W2Cr3Fe (Amm2)

This crystal was built from WCr2 (I4/mmm) by replacing 25% of the Cr by Mo in an ordered pattern, then replacing Mo by Fe.

We optimised the atoms and lattice with plane-wave r2SCAN in our DFT code, keeping the symmetry. We then ran PBEsol+SOC (VASP) on the result. For comparison we relaxed it with PBEsol (our DFT code).

Computing times, on virtual CPUs of a shared AMD EPYC server
Method | k-points | One run
r2SCAN (our DFT code) | 9×9×9 | 89 s on 2 CPUs
PBEsol (our DFT code) | 9×9×9 | 2 min on 1 CPU
PBEsol+SOC (VASP) | 9×9×9 | not given
r2SCAN+rVV10 (our DFT code) | 9×9×9 | 1.9 min on 1 CPU
MS1 (VASP) | 9×9×9 | not given
One run is the wall time to compute the 6-atom cell from scratch, at fixed geometry with those k-points, plus any analysis of its bands, orbitals and charges, which differs between methods.

r2SCAN tends to overstate a metal's moments. Bulk W2Cr3Fe was computed with parallel spins. At its relaxed geometry under PBEsol, the lower of two antiparallel starts ends within 15 meV per magnetic atom, so the true order is left open. That test may not hold for r2SCAN, which finds much larger moments.

{"space_group": "Amm2 (No. 38)", "abc_angstrom": [4.206, 4.22, 8.796], "angles": [90, 90, 90], "sites": [["Fe", "2a", 0, 0, 0.3276], ["Cr", "2b", 0.5, 0, 0.8277], ["Cr", "2b", 0.5, 0, 0.1702], ["Cr", "2a", 0, 0, 0.6715], ["W", "2a", 0, 0, 0.0027], ["W", "2b", 0.5, 0, 0.5003]]}

Property | Method and value
Formation energy (eV/atom) | r2SCAN gives 0.292, PBEsol gives 0.142
Spin moment per atom (μB) | r2SCAN gives 0.45, PBEsol gives 0.34, PBEsol+SOC gives 0.36
Volume per atom (Å³) | r2SCAN gives 13.01, PBEsol gives 12.70
Bulk modulus (GPa) | PBEsol gives 276

It has no band gap in r2SCAN. The hybrid HSE06 in our DFT code has no result, as its electronic state failed the program's own checks. The hybrid HSEsol in our DFT code has no result, as its electronic state failed the program's own checks.

At 0 K, r2SCAN finds no imaginary vibration at the zone centre. In r2SCAN it is unstable against its elements.